Orthorhombic CaFeGeO4 from first principles

The starting structure is that of CaCoGeO4 (Pnma), with Co replaced by Fe.

Method
VASP relaxed the atoms and the lattice in PBE+U, with PBE PAW potentials (O, Ca_pv, Fe_pv, Ge_d), a 520 eV cutoff, Gaussian smearing of 0.05 eV, U = 5.3 eV on Fe d and 2×4×5 k-points along the computed cell's own vectors. r2SCAN was run once at that geometry, with no U, from the same starting spins. The spins are collinear and spin–orbit coupling is left out, so no moment has an orbital part. An atom's moment is the part within a sphere round it, so the atoms' moments needn't add up to the cell's. In a test, such moments on V to Ni lay typically 0.2 to 0.4 μB from measured ordered moments. In a test, a search of spin orders like the one below ended with antiparallel spins for three in four known antiferromagnets, and with parallel ones for seven in eight ferromagnets.

Computing times, on virtual CPUs of a shared server
Method | k-points | Work | Runs | Total CPU time
PBE+U (VASP) | 2×4×5 | 1 cell of 28 atoms, relaxed | 7 | 16 h
r2SCAN (VASP) | 2×4×5 | 1 cell of 28 atoms, fixed geometry | 1 | 3 h
A total includes any relaxation, mostly from another method's geometry, and further runs for band edges, spin states, other properties or references, whose cells and meshes can differ.

The PBE+U formation energy is against the pure elements, each relaxed by the same method but with no U on Fe. It includes the fitted corrections of Wang et al. (2021) that the Materials Project uses: −0.687 eV for each O and −2.256 eV for each Fe. In a test on known compounds, such values lay typically 0.05 eV per atom from measured enthalpies, and over 0.18 in one case of ten. It doesn't show whether the crystal is stable against other compounds.

Structure
The crystal is orthorhombic (Pnma). Its 28-atom cell in fractional coordinates:
a, b, c = 11.444, 6.496, 5.114 Å; α, β, γ = 90°, 90°, 90°
O 0.0807 0.75 0.2258
O 0.9193 0.25 0.7742
O 0.4193 0.25 0.7258
O 0.5807 0.75 0.2742
O 0.1518 0.5337 0.7249
O 0.8482 0.4663 0.2751
O 0.3482 0.4663 0.2249
O 0.8482 0.0337 0.2751
O 0.6518 0.5337 0.7751
O 0.1518 0.9663 0.7249
O 0.6518 0.9663 0.7751
O 0.3482 0.0337 0.2249
O 0.4442 0.75 0.7596
O 0.5558 0.25 0.2404
O 0.0558 0.25 0.2596
O 0.9442 0.75 0.7404
Ca 0.2749 0.75 0.0063
Ca 0.7251 0.25 0.9937
Ca 0.2251 0.25 0.5063
Ca 0.7749 0.75 0.4937
Fe 0.5 0.5 0.5
Fe 0 0.5 0
Fe 0.5 0 0.5
Fe 0 0 0
Ge 0.083 0.75 0.5735
Ge 0.917 0.25 0.4265
Ge 0.417 0.25 0.0735
Ge 0.583 0.75 0.9265

Spin moments in μB, in the same order of atoms:
PBE+U: 0.00 0.00 0.00 0.00 −0.02 −0.02 0.02 0.02 0.02 0.02 −0.02 −0.02 0.00 0.00 0.00 0.00 0.00 0.00 0.00 0.00 3.75 −3.75 −3.75 3.75 0.00 0.00 0.00 0.00
r2SCAN: 0.00 0.00 0.00 0.00 −0.03 −0.03 0.03 0.03 0.03 0.03 −0.03 −0.03 0.00 0.00 0.00 0.00 0.00 0.00 0.00 0.00 3.65 −3.65 −3.65 3.65 0.00 0.00 0.00 0.00

Results
Property | Method and value
Net spin moment of the 28-atom cell | PBE+U gives 0.00 μB, r2SCAN gives 0.00 μB
Formation energy | PBE+U gives −2.427 eV/atom
Volume | PBE+U gives 13.58 Å³ per atom

In PBE+U the state given has antiparallel spins that cancel, and a gap at the computed k-points. Its spins started with sizes of 5 μB on Fe. The crystal was first relaxed from a start with parallel spins, and two other patterns of signs were then tried at that geometry. The lower lay 1 meV per atom of Fe below the first state, so it was relaxed in its turn and is the one given. The first had parallel spins, with a net moment of 16.00 μB for this cell. So small a difference leaves the true order open. The relaxation kept the symmetry of the atoms and their starting spins. Any distortions of under 0.02 Å were then averaged out.